Crystal record: Ru3Rh2Al5 (P4/mmm)

Ru3Rh2Al5 was modelled from Ru3Ir2Al5 (P4/mmm; itself made from RuAl by substitution) by replacing Ir by Rh.

How was it computed?
We optimised the atoms and lattice with plane-wave PBEsol in Quantum ESPRESSO, keeping the symmetry. For comparison we relaxed it with the machine-learned potential SevenNet-0 and r2SCAN (our DFT code).

Computing times, on virtual CPUs of a shared Intel Xeon (Granite Rapids) server
Method | k-points | One run
PBEsol (Quantum ESPRESSO) | 11×11×2 | 2 min on 8 CPUs
r2SCAN (our DFT code) | 11×11×2 | not given
SevenNet-0 | n/a | under 1 s on 1 CPU
One run is the wall time to compute the 10-atom cell from scratch, at fixed geometry with those k-points, plus any analysis of its bands, orbitals and charges, which differs between methods.

The density of states is a broadened average over interpolated bands, and can be 20% or more from the value at the Fermi level itself.

What does the calculation predict?
Method | Formation energy (eV/atom) | Volume per atom (Å³) | Bulk modulus (GPa) | Density of states at E_F (states/eV per atom)
PBEsol | −0.834 | 13.14 | n/a | 0.58
SevenNet-0 | −0.887 | 13.59 | 191 | n/a
r2SCAN | −0.926 | 13.23 | n/a | 0.53

It has no band gap in PBEsol, and the states at the Fermi level are mainly Ru d.

What is known of its stability?
At 0 K, SevenNet-0 finds it unstable, with imaginary vibration in a supercell of 40 atoms (down to 63i cm⁻¹).

Where are the atoms?
data_Ru3Rh2Al5
_symmetry_space_group_name_H-M 'P4/mmm'
_symmetry_Int_Tables_number 123
_cell_length_a 2.972
_cell_length_b 2.972
_cell_length_c 14.882
_cell_angle_alpha 90
_cell_angle_beta 90
_cell_angle_gamma 90
loop_
_atom_site_label
_atom_site_fract_x
_atom_site_fract_y
_atom_site_fract_z
Al1 0 0 0.0976
Al2 0 0 0.3022
Al3 0 0 0.5
Ru1 0.5 0.5 0
Ru2 0.5 0.5 0.3998
Rh1 0.5 0.5 0.1999